Relaxed structures: Ga3Al3Sb3Bi2As

Hydrostatic pressure was applied to Ga3Al3Sb3Bi2As. The atoms and the lattice relaxed at each pressure.

Ga3Al3Sb3Bi2As (Cm), at 1.5 GPa, relaxed in PBE (VASP):
{"group": "Cm", "cell": {"a": 7.519, "b": 13.031, "c": 7.517, "beta": 109.37}, "sites": [["Al", "2a", 0.3565, 0, 0.0038], ["Al", "4b", 0.3237, 0.3471, 0.0014], ["As", "2a", 0.2083, 0.5, 0.1266], ["Bi", "4b", 0.2082, 0.1683, 0.1225], ["Ga", "2a", 0.3278, 0.5, 0.4835], ["Ga", "4b", 0.3348, 0.1673, 0.5063], ["Sb", "2a", 0.2072, 0, 0.6256], ["Sb", "4b", 0.2084, 0.3365, 0.6251]]}

Ga3Al3Sb3Bi2As (Cm), at 3 GPa, relaxed in PBE (VASP):
{"group": "Cm", "cell": {"a": 7.452, "b": 12.916, "c": 7.449, "beta": 109.37}, "sites": [["Al", "2a", 0.3566, 0, 0.004], ["Al", "4b", 0.3238, 0.3473, 0.0015], ["As", "2a", 0.2084, 0.5, 0.1272], ["Bi", "4b", 0.2082, 0.1684, 0.1222], ["Ga", "2a", 0.3279, 0.5, 0.4834], ["Ga", "4b", 0.3346, 0.1674, 0.5062], ["Sb", "2a", 0.207, 0, 0.6256], ["Sb", "4b", 0.2085, 0.3365, 0.625]]}

Ga3Al3Sb3Bi2As (Cm), at 4.5 GPa, relaxed in PBE (VASP):
{"group": "Cm", "cell": {"a": 7.393, "b": 12.814, "c": 7.389, "beta": 109.37}, "sites": [["Al", "2a", 0.3099, 0, 0.9958], ["Al", "4b", 0.3427, 0.3474, 0.9984], ["As", "2a", 0.4581, 0.5, 0.8723], ["Bi", "4b", 0.4583, 0.1685, 0.8781], ["Ga", "2a", 0.3388, 0.5, 0.5166], ["Ga", "4b", 0.3323, 0.1674, 0.4939], ["Sb", "2a", 0.46, 0, 0.3743], ["Sb", "4b", 0.4583, 0.3366, 0.375]]}

Ga3Al3Sb3Bi2As (Cm), at 6 GPa, relaxed in PBE (VASP):
{"group": "Cm", "cell": {"a": 7.34, "b": 12.723, "c": 7.335, "beta": 109.37}, "sites": [["Al", "2a", 0.3097, 0, 0.9956], ["Al", "4b", 0.3426, 0.3476, 0.9984], ["As", "2a", 0.4579, 0.5, 0.8717], ["Bi", "4b", 0.4583, 0.1687, 0.8785], ["Ga", "2a", 0.3387, 0.5, 0.5165], ["Ga", "4b", 0.3325, 0.1674, 0.4941], ["Sb", "2a", 0.4601, 0, 0.3742], ["Sb", "4b", 0.4584, 0.3366, 0.3751]]}
